Orthorhombic K2ZnCrF7 from first principles

The starting structure is that of Na2ZnAlF7 (Imma), with Al replaced by Cr, and Na replaced by K.

VASP relaxed the atoms and the lattice in PBE+U, with PBE PAW potentials (F, K_sv, Cr_pv, Zn), a 520 eV cutoff, Gaussian smearing of 0.05 eV, U = 3.7 eV on Cr d and 4×4×4 k-points along the computed cell's own vectors. r2SCAN was run once at that geometry, with no U, from the same starting spins. Its potential for Cr has the 3p shell in the core. The spins are collinear and spin–orbit coupling is left out, so no moment has an orbital part. An atom's moment is the part within a sphere round it, so the atoms' moments needn't add up to the cell's. In a test, such moments on V to Ni lay typically 0.2 to 0.4 μB from measured ordered moments. In a test, a search of spin orders like the one below ended with antiparallel spins for three in four known antiferromagnets, and with parallel ones for seven in eight ferromagnets.

Computing times, on virtual CPUs of a shared server
Method | k-points | Work | Runs | Total CPU time
PBE+U (VASP) | 4×4×4 | 1 cell of 22 atoms, relaxed | 3 | 3 h
r2SCAN (VASP) | 4×4×4 | 1 cell of 22 atoms, fixed geometry | 1 | 2.3 h
A total includes any relaxation, mostly from another method's geometry, and further runs for band edges, spin states, other properties or references, whose cells and meshes can differ.

The PBE+U formation energy is against the pure elements, each relaxed by the same method but with no U on Cr. It includes the fitted corrections of Wang et al. (2021) that the Materials Project uses: −0.462 eV for each F and −1.999 eV for each Cr. In a test on known compounds, such values lay typically 0.05 eV per atom from measured enthalpies, and over 0.18 in one case of ten. It doesn't show whether the crystal is stable against other compounds.

The crystal is orthorhombic, Imma (No. 74), with a = 7.621 Å, b = 10.750 Å, c = 8.105 Å. These and the sites are of the conventional cell, and the computed one has 22 atoms.

Element | Site | Position | Spin moment in PBE+U (μB) | Spin moment in r2SCAN (μB)
F | 16j | 0.1867, 0.1143, 0.5733 | 0.00 | 0.01
F | 8h | 0, 0.0869, 0.2908 | 0.00 | 0.01
F | 4e | 0, 3/4, 0.1534 | 0.00 | 0.00
K | 4a | 0, 0, 0 | 0.00 | 0.00
K | 4c | 1/4, 1/4, 1/4 | 0.00 | 0.00
Cr | 4b | 0, 0, 1/2 | 2.92 | 2.87
Zn | 4d | 1/4, 1/4, 3/4 | 0.00 | 0.00

Property | Method and value
Net spin moment of the 22-atom cell | PBE+U gives 6.00 μB, r2SCAN gives 6.00 μB
Formation energy | PBE+U gives −2.999 eV/atom
Volume | PBE+U gives 15.09 Å³ per atom

In PBE+U the state given has parallel spins, and a gap at the computed k-points. Its spins started with sizes of 4 μB on Cr. The crystal was first relaxed from a start with parallel spins, and one other pattern of signs was then tried at that geometry. The first state is the one given. The other had antiparallel spins that cancel, and lay within 1 meV per atom of Cr of it, above or below. So small a difference leaves the true order open. The relaxation kept the symmetry of the atoms and their starting spins. Any distortions of under 0.02 Å were then averaged out.